Relaxed structures: Ti4Nb3Al9

In Ti4Nb3Al9, one Ti atom in 8 (site 2 of 3) was replaced by V, Mn or Hf. All runs used one cell of 32 atoms, in which the atoms and the lattice relaxed.

V substituting for Ti (site 2 of 3) in Ti4Nb3Al9 (P4/mmm), 1 in 8, relaxed in PBEsol (VASP):
{"group": "I4/mmm", "cell": {"a": 7.885, "c": 16.313}, "sites": [["Al", "4d", 0, 0.5, 0.25], ["Al", "16n", 0, 0.2458, 0.125], ["Al", "16n", 0, 0.2516, 0.3761], ["Nb", "4e", 0, 0, 0.2541], ["Nb", "8h", 0.2451, 0.2451, 0], ["Ti", "2b", 0, 0, 0.5], ["Ti", "4c", 0, 0.5, 0], ["Ti", "8f", 0.25, 0.25, 0.25], ["V", "2a", 0, 0, 0]]}

Mn substituting for Ti (site 2 of 3) in Ti4Nb3Al9 (P4/mmm), 1 in 8, spin-polarized, relaxed in PBEsol (VASP):
{"group": "I4/mmm", "cell": {"a": 7.891, "c": 16.25}, "sites": [["Al", "4d", 0, 0.5, 0.25], ["Al", "16n", 0, 0.2446, 0.1243], ["Al", "16n", 0, 0.2516, 0.3762], ["Mn", "2a", 0, 0, 0], ["Nb", "4e", 0, 0, 0.2545], ["Nb", "8h", 0.2453, 0.2453, 0], ["Ti", "2b", 0, 0, 0.5], ["Ti", "4c", 0, 0.5, 0], ["Ti", "8f", 0.25, 0.25, 0.25]]}

Hf substituting for Ti (site 2 of 3) in Ti4Nb3Al9 (P4/mmm), 1 in 8, relaxed in PBEsol (VASP):
{"group": "I4/mmm", "cell": {"a": 7.952, "c": 16.305}, "sites": [["Al", "4d", 0, 0.5, 0.25], ["Al", "16n", 0, 0.2478, 0.3739], ["Al", "16n", 0, 0.2548, 0.1256], ["Hf", "2a", 0, 0, 0], ["Nb", "4e", 0, 0, 0.246], ["Nb", "8h", 0.2448, 0.2448, 0.5], ["Ti", "2b", 0, 0, 0.5], ["Ti", "4c", 0, 0.5, 0], ["Ti", "8f", 0.25, 0.25, 0.25]]}
